Relaxed structures: MgCdO2

In MgCdO2, every Mg atom was replaced by Fe, Cu, Zn or Sn. Each began in the structure of MgCdO2, and the atoms and the lattice relaxed within its symmetry.

CdFeO2 (P4/mmm), spin-polarized, unstable to distortion according to a learned potential, relaxed in PBEsol (VASP):
{"group": "P4/mmm", "cell": {"a": 3.172, "c": 4.601}, "sites": [["Cd", "1a", 0, 0, 0], ["Fe", "1d", 0.5, 0.5, 0.5], ["O", "1b", 0, 0, 0.5], ["O", "1c", 0.5, 0.5, 0]]}

CdCuO2 (P4/mmm), unstable to distortion according to a learned potential, relaxed in PBEsol (VASP):
{"group": "P4/mmm", "cell": {"a": 3.18, "c": 4.481}, "sites": [["Cd", "1a", 0, 0, 0], ["Cu", "1d", 0.5, 0.5, 0.5], ["O", "1b", 0, 0, 0.5], ["O", "1c", 0.5, 0.5, 0]]}

CdSnO2 (P4/mmm), unstable to distortion according to a learned potential, relaxed in PBEsol (VASP):
{"group": "P4/mmm", "cell": {"a": 3.458, "c": 4.837}, "sites": [["Cd", "1a", 0, 0, 0], ["O", "1b", 0, 0, 0.5], ["O", "1c", 0.5, 0.5, 0], ["Sn", "1d", 0.5, 0.5, 0.5]]}

CdFeO2 (P4/mmm), held on the lattice of MgCdO2, spin-polarized, relaxed in PBEsol (VASP):
{"group": "P4/mmm", "cell": {"a": 3.201, "c": 4.525}, "sites": [["Cd", "1a", 0, 0, 0], ["Fe", "1d", 0.5, 0.5, 0.5], ["O", "1b", 0, 0, 0.5], ["O", "1c", 0.5, 0.5, 0]]}
